Relaxed structures: Rb2PdSSe

One point defect at a time was put into Rb2PdSSe: Rb vacancy; Pd vacancy. The perfect cell has 35 atoms. Its lattice was held, and the atoms relaxed.

Rb2PdSSe (Imm2), relaxed in r2SCAN+D3(BJ):
{"group": "Imm2", "cell": {"a": 3.707, "b": 9.901, "c": 7.443}, "sites": [["Pd", "2b", 0, 0.5, 0.5205], ["Rb", "4d", 0, 0.3081, 0.0006], ["S", "2a", 0, 0, 0.2245], ["Se", "2a", 0, 0, 0.7981]]}

A neutral Rb vacancy in Rb2PdSSe (Imm2), 35-atom cell, relaxed in r2SCAN:
34
Lattice="0 10.0114 0 7.4494 0 -7.5204 -9.3118 5.0057 -3.7602" pbc="T T T"
S -1.854 9.841 -9.617
S 1.902 9.998 -9.637
Se -3.688 5.029 -8.963
Se 3.69 5 -8.984
Se -0.006 5.038 -8.925
Rb -3.694 11.934 -7.594
Rb -0.026 11.923 -7.621
Rb 3.748 1.908 -7.535
Rb -3.719 8.102 -7.496
Rb 0.098 8.114 -7.506
Rb 4.09 8.084 -7.524
Pd -5.582 5.048 -7.376
Pd 5.587 4.933 -7.342
Pd -1.866 5.043 -7.292
Pd 1.859 5.027 -7.304
S -3.763 5.029 -5.81
S -0.004 5.04 -5.784
S 3.731 5 -5.813
Se -5.611 10.015 -5.284
Se -1.861 10.037 -5.321
Se 1.908 10.026 -5.308
Rb -1.955 3.123 -3.764
Rb 1.835 3.113 -3.768
Rb -5.943 13.094 -3.771
Rb -5.607 6.924 -3.738
Rb -1.84 6.963 -3.66
Rb 1.829 6.967 -3.677
Pd -3.724 10.044 -3.67
Pd 0.009 10.068 -3.689
Pd -7.455 9.942 -3.603
S -1.857 10.087 -2.192
S 1.846 10.089 -2.164
Se -0.015 4.92 -1.446
Rb 0.002 1.698 -0.006

A neutral Rb vacancy in Rb2PdSSe (Imm2), 35-atom cell, relaxed in PBEsol:
34
Lattice="0 9.932 0 7.4178 0 -7.3586 -9.2723 4.966 -3.6793" pbc="T T T"
S -1.847 9.759 -9.408
S 1.892 9.924 -9.426
Se -3.672 4.984 -8.774
Se 3.674 4.966 -8.791
Se -0.004 4.994 -8.735
Rb -0.029 11.829 -7.461
Rb 3.73 1.897 -7.377
Rb 0.093 8.049 -7.351
Rb 4.056 8.023 -7.364
Rb -3.678 11.839 -7.434
Rb -3.703 8.036 -7.342
Pd 5.561 4.892 -7.178
Pd -5.558 5.01 -7.212
Pd -1.857 5.002 -7.127
Pd 1.853 4.99 -7.137
S -3.745 4.993 -5.681
S -0.003 5.001 -5.653
S 3.717 4.964 -5.68
Se -5.589 9.938 -5.175
Se 1.899 9.947 -5.196
Se -1.854 9.956 -5.211
Rb -1.943 3.097 -3.685
Rb 1.828 3.087 -3.689
Rb -5.581 6.873 -3.663
Rb -5.902 12.993 -3.695
Rb -1.828 6.908 -3.582
Rb 1.82 6.912 -3.601
Pd -3.71 9.966 -3.589
Pd 0.008 9.988 -3.606
Pd -7.422 9.86 -3.519
S -1.851 10.004 -2.142
S 1.838 10.006 -2.112
Se -0.015 4.87 -1.42
Rb 0.002 1.681 -0.01

A neutral Rb vacancy in Rb2PdSSe (Imm2), 35-atom cell, relaxed in r2SCAN+D3(BJ):
34
Lattice="0 9.9009 0 7.4131 0 -7.4428 -9.2663 4.9504 -3.7214" pbc="T T T"
S -1.847 9.746 -9.506
S 1.894 9.883 -9.518
Se 3.67 4.941 -8.914
Se -3.669 4.97 -8.893
Se -0.013 4.978 -8.858
Rb 3.733 1.886 -7.454
Rb -3.676 11.802 -7.514
Rb -0.025 11.792 -7.537
Rb -3.705 8.01 -7.417
Rb 0.088 8.021 -7.426
Rb 4.044 7.995 -7.446
Pd 5.558 4.887 -7.269
Pd -5.554 4.988 -7.301
Pd -1.858 4.984 -7.22
Pd 1.847 4.969 -7.236
S 3.708 4.944 -5.744
S -3.744 4.969 -5.737
S -0.004 4.981 -5.715
Se -1.852 9.924 -5.279
Se 1.899 9.913 -5.27
Se -5.579 9.905 -5.242
Rb -1.934 3.087 -3.721
Rb 1.827 3.077 -3.725
Rb -5.581 6.846 -3.697
Rb -5.887 12.95 -3.727
Rb -1.833 6.884 -3.621
Rb 1.82 6.89 -3.636
Pd -7.417 9.841 -3.563
Pd -3.703 9.93 -3.627
Pd 0.01 9.954 -3.649
S -1.842 9.969 -2.15
S 1.838 9.97 -2.125
Se -0.013 4.886 -1.447
Rb 0.003 1.698 -0.006

A neutral Pd vacancy in Rb2PdSSe (Imm2), 35-atom cell, spin-polarized, relaxed in r2SCAN:
34
Lattice="0 10.0114 0 7.4494 0 -7.5204 -9.3118 5.0057 -3.7602" pbc="T T T"
Rb -1.908 6.925 -11.216
Rb -1.908 13.098 -11.216
S -1.819 10.011 -9.615
S 1.845 10.011 -9.592
Se -3.861 5.006 -8.874
Se 0.093 5.006 -8.885
Rb 3.688 1.924 -7.508
Rb -3.69 8.068 -7.502
Rb -0.026 8.074 -7.52
Rb 3.688 8.087 -7.508
Rb -0.026 11.949 -7.52
Rb -3.69 11.955 -7.502
Pd 2.061 5.006 -7.386
Pd 5.677 5.006 -7.407
S -3.878 5.006 -5.967
S 0.182 5.006 -5.989
S 3.873 5.006 -5.85
Se -5.568 10.011 -5.272
Se -1.91 10.011 -5.258
Se 1.729 10.011 -5.271
Rb -1.824 3.098 -3.83
Rb 1.918 3.081 -3.777
Rb -1.824 6.913 -3.83
Rb 1.918 6.93 -3.777
Rb -5.606 6.921 -3.748
Rb -5.606 13.102 -3.748
Pd -7.423 10.011 -3.623
Pd -3.75 10.011 -3.585
Pd -0.089 10.011 -3.573
Pd 3.525 10.011 -3.566
S -1.919 10.011 -2.04
S 1.722 10.011 -2.02
Se -3.596 5.006 -1.579
Se 0.065 5.006 -1.556

A neutral Pd vacancy in Rb2PdSSe (Imm2), 35-atom cell, spin-polarized, relaxed in PBEsol (doubtful):
34
Lattice="0 9.932 0 7.4178 0 -7.3586 -9.2723 4.966 -3.6793" pbc="T T T"
Rb -1.899 6.877 -10.987
Rb -1.899 12.987 -10.987
S -1.817 9.932 -9.404
S 1.841 9.932 -9.383
Se -3.803 4.966 -8.664
Se 0.039 4.966 -8.674
Rb -0.018 8.019 -7.363
Rb -0.018 11.845 -7.363
Rb 3.682 1.907 -7.345
Rb -3.68 8.012 -7.345
Rb 3.682 8.025 -7.345
Rb -3.68 11.852 -7.345
Pd 2.023 4.966 -7.236
Pd 5.644 4.966 -7.246
Pd -5.734 4.966 -7.147
S 0.141 4.966 -5.876
S -3.824 4.966 -5.84
S 3.838 4.966 -5.731
Se -5.544 9.932 -5.159
Se 1.742 9.932 -5.151
Se -1.893 9.932 -5.148
Rb -1.819 3.068 -3.749
Rb 1.903 3.061 -3.707
Rb -5.584 6.86 -3.667
Rb -1.819 6.864 -3.749
Rb 1.903 6.871 -3.707
Rb -5.584 13.004 -3.667
Pd -7.394 9.932 -3.539
Pd -3.728 9.932 -3.501
Pd -0.077 9.932 -3.487
S -1.905 9.932 -1.99
S 1.726 9.932 -1.967
Se -3.592 4.966 -1.552
Se 0.061 4.966 -1.527

A neutral Pd vacancy in Rb2PdSSe (Imm2), 35-atom cell, spin-polarized, relaxed in r2SCAN+D3(BJ):
34
Lattice="0 9.9009 0 7.4131 0 -7.4428 -9.2663 4.9504 -3.7214" pbc="T T T"
Rb -1.896 6.847 -11.096
Rb -1.896 12.954 -11.096
S -1.817 9.901 -9.505
S 1.836 9.901 -9.48
Se -3.811 4.95 -8.792
Se 0.064 4.95 -8.806
Rb 3.676 1.902 -7.422
Rb -3.669 7.98 -7.422
Rb -0.03 7.985 -7.44
Rb 3.676 7.999 -7.422
Rb -3.669 11.822 -7.422
Rb -0.03 11.817 -7.44
Pd -5.738 4.95 -7.253
Pd 2.031 4.95 -7.312
Pd 5.639 4.95 -7.332
S -3.832 4.95 -5.898
S 0.151 4.95 -5.923
S 3.839 4.95 -5.778
Se -5.541 9.901 -5.233
Se -1.894 9.901 -5.217
Se 1.734 9.901 -5.232
Rb -1.817 3.067 -3.794
Rb -1.817 6.834 -3.794
Rb 1.904 3.049 -3.74
Rb -5.579 6.843 -3.706
Rb 1.904 6.852 -3.74
Rb -5.579 12.959 -3.706
Pd -7.39 9.901 -3.587
Pd -3.728 9.901 -3.547
Pd -0.078 9.901 -3.536
S -1.903 9.901 -2.007
S 1.729 9.901 -1.989
Se -3.593 4.95 -1.578
Se 0.058 4.95 -1.555
